Relaxed structures: Sb2Te3

In strained Sb2Te3, one Sb atom in 14 was replaced by Sn or Pb. All runs used one cell of 35 atoms, in which the atoms and the lattice normal to the strained plane relaxed.

Sb2Te3 (R-3m), under -1% of biaxial strain in the (0001) plane, relaxed in PBE+D3(BJ) (VASP):
{"group": "R-3m", "cell": {"a": 4.229, "c": 30.552}, "sites": [["Sb", "6c", 0, 0, 0.3982], ["Te", "3a", 0, 0, 0], ["Te", "6c", 0, 0, 0.2119]]}

Sn substituting for Sb in Sb2Te3 (R-3m), under -1% of biaxial strain in the (0001) plane, 1 in 14, relaxed in PBE+D3(BJ) (VASP):
{"group": "R3", "cell": {"a": 11.189, "c": 30.417}, "sites": [["Sb", "3a", 0, 0, 0.6846], ["Sb", "9b", 0.0475, 0.81, 0.3509], ["Sb", "9b", 0.0492, 0.8102, 0.5535], ["Sb", "9b", 0.1414, 0.4284, 0.887], ["Sb", "9b", 0.1427, 0.4285, 0.6839], ["Sn", "3a", 0, 0, 0.8874], ["Te", "3a", 0, 0, 0.0742], ["Te", "3a", 0, 0, 0.2861], ["Te", "3a", 0, 0, 0.4964], ["Te", "9b", 0.0464, 0.8089, 0.1637], ["Te", "9b", 0.0481, 0.8095, 0.7412], ["Te", "9b", 0.0484, 0.8084, 0.9529], ["Te", "9b", 0.1408, 0.4257, 0.4969], ["Te", "9b", 0.1433, 0.4291, 0.2858], ["Te", "9b", 0.1443, 0.4284, 0.0747]]}

Pb substituting for Sb in Sb2Te3 (R-3m), under -1% of biaxial strain in the (0001) plane, 1 in 14, relaxed in PBE+D3(BJ) (VASP):
{"group": "R3", "cell": {"a": 11.189, "c": 30.52}, "sites": [["Pb", "3a", 0, 0, 0.8856], ["Sb", "3a", 0, 0, 0.6848], ["Sb", "9b", 0.0486, 0.8112, 0.351], ["Sb", "9b", 0.0498, 0.8111, 0.5539], ["Sb", "9b", 0.1402, 0.4293, 0.8868], ["Sb", "9b", 0.1431, 0.429, 0.6839], ["Te", "3a", 0, 0, 0.0739], ["Te", "3a", 0, 0, 0.2866], ["Te", "3a", 0, 0, 0.4975], ["Te", "9b", 0.0444, 0.8074, 0.1641], ["Te", "9b", 0.048, 0.8098, 0.7411], ["Te", "9b", 0.0495, 0.8061, 0.954], ["Te", "9b", 0.1326, 0.4154, 0.4954], ["Te", "9b", 0.1429, 0.4299, 0.2858], ["Te", "9b", 0.1469, 0.4278, 0.0744]]}
